Relaxed structures: TaTe2

Biaxial strain was applied to TaTe2 in the (001) plane. Positive strain is tensile. The atoms and the rest of the lattice relaxed, so that the only stress is the imposed one.

TaTe2 (C2/m), +0.8% biaxial strain in the (001) plane, relaxed in PBE+D3(BJ) (VASP):
{"group": "C2/m", "cell": {"a": 14.605, "b": 3.634, "c": 9.241, "beta": 110.35}, "sites": [["Ta", "2a", 0, 0, 0], ["Ta", "4i", 0.1378, 0.5, 0.289], ["Te", "4i", 0.0025, 0, 0.3121], ["Te", "4i", 0.1502, 0.5, 0.0073], ["Te", "4i", 0.2032, 0.5, 0.6226]]}

TaTe2 (C2/m), +1.6% biaxial strain in the (001) plane, relaxed in PBE+D3(BJ) (VASP):
{"group": "C2/m", "cell": {"a": 14.722, "b": 3.663, "c": 9.233, "beta": 110.6}, "sites": [["Ta", "2a", 0, 0, 0], ["Ta", "4i", 0.1378, 0.5, 0.2892], ["Te", "4i", 0.0043, 0, 0.3131], ["Te", "4i", 0.1487, 0.5, 0.0063], ["Te", "4i", 0.2045, 0.5, 0.6236]]}

TaTe2 (C2/m), +2.4% biaxial strain in the (001) plane, relaxed in PBE+D3(BJ) (VASP):
{"group": "C2/m", "cell": {"a": 14.838, "b": 3.692, "c": 9.226, "beta": 110.89}, "sites": [["Ta", "2a", 0, 0, 0], ["Ta", "4i", 0.1379, 0.5, 0.2895], ["Te", "4i", 0.0063, 0, 0.3141], ["Te", "4i", 0.147, 0.5, 0.0053], ["Te", "4i", 0.2058, 0.5, 0.6248]]}

TaTe2 (C2/m), +2.4% biaxial strain in the (001) plane, other dimensions held, relaxed in PBE+D3(BJ) (VASP):
{"group": "C2/m", "cell": {"a": 14.838, "b": 3.692, "c": 9.278, "beta": 110.55}, "sites": [["Ta", "2a", 0, 0, 0], ["Ta", "4i", 0.1381, 0.5, 0.2895], ["Te", "4i", 0.0058, 0, 0.3127], ["Te", "4i", 0.1472, 0.5, 0.0064], ["Te", "4i", 0.2057, 0.5, 0.6238]]}
